Relaxed structures: CF4

In CF4, every C atom was replaced by Si, Ge or Sn. Each began in the structure of CF4, and the atoms and the lattice relaxed within its symmetry.

CF4 (C2/c), relaxed in HSE06+D3(BJ) (our DFT code):
{"group": "C2/c", "cell": {"a": 8.732, "b": 4.464, "c": 8.661, "beta": 119.66}, "sites": [["C", "4e", 0, 0.179, 0.25], ["F", "8f", 0.0949, 0.3491, 0.2052], ["F", "8f", 0.1051, 0.0086, 0.3856]]}

CF4 (C2/c), relaxed in LDA (SIESTA):
{"group": "C2/c", "cell": {"a": 7.752, "b": 3.933, "c": 7.695, "beta": 119.56}, "sites": [["C", "4e", 0, 0.0649, 0.75], ["F", "8f", 0.0367, 0.2615, 0.9062], ["F", "8f", 0.1576, 0.131, 0.2969]]}

SiF4 (C2/c), relaxed in HSE06+D3(BJ) (our DFT code):
{"group": "C2/c", "cell": {"a": 9.004, "b": 4.43, "c": 8.458, "beta": 116.89}, "sites": [["F", "8f", 0.1102, 0.0329, 0.4106], ["F", "8f", 0.1128, 0.4409, 0.1993], ["Si", "4e", 0, 0.237, 0.25]]}

SiF4 (C2/c), relaxed in LDA (SIESTA):
{"group": "C2/c", "cell": {"a": 8.329, "b": 3.852, "c": 7.5, "beta": 116.82}, "sites": [["F", "8f", 0.122, 0.0162, 0.1902], ["F", "8f", 0.1224, 0.4925, 0.4317], ["Si", "4e", 0, 0.2539, 0.25]]}

GeF4 (C2/c), relaxed in HSE06+D3(BJ) (our DFT code):
{"group": "C2/c", "cell": {"a": 9.147, "b": 4.473, "c": 8.506, "beta": 117.03}, "sites": [["F", "8f", 0.1174, 0.0244, 0.4225], ["F", "8f", 0.1191, 0.4652, 0.1947], ["Ge", "4e", 0, 0.2449, 0.25]]}

GeF4 (C2/c), relaxed in LDA (SIESTA):
{"group": "C2/c", "cell": {"a": 8.731, "b": 4.009, "c": 7.639, "beta": 116.13}, "sites": [["F", "8f", 0.1255, 0.497, 0.6855], ["F", "8f", 0.1268, 0, 0.9404], ["Ge", "4e", 0, 0.2514, 0.25]]}

SnF4 (C2/c), relaxed in HSE06+D3(BJ) (our DFT code):
{"group": "C2/c", "cell": {"a": 6.65, "b": 4.864, "c": 6.853, "beta": 94.23}, "sites": [["F", "8f", 0.0604, 0.215, 0.4637], ["F", "8f", 0.2087, 0.344, 0.8047], ["Sn", "4e", 0, 0.0579, 0.75]]}

SnF4 (C2/c), relaxed in LDA (SIESTA):
{"group": "C2/c", "cell": {"a": 6.524, "b": 4.862, "c": 6.813, "beta": 94.03}, "sites": [["F", "8f", 0.0581, 0.2247, 0.4679], ["F", "8f", 0.2081, 0.3731, 0.8043], ["Sn", "4e", 0, 0.0617, 0.75]]}
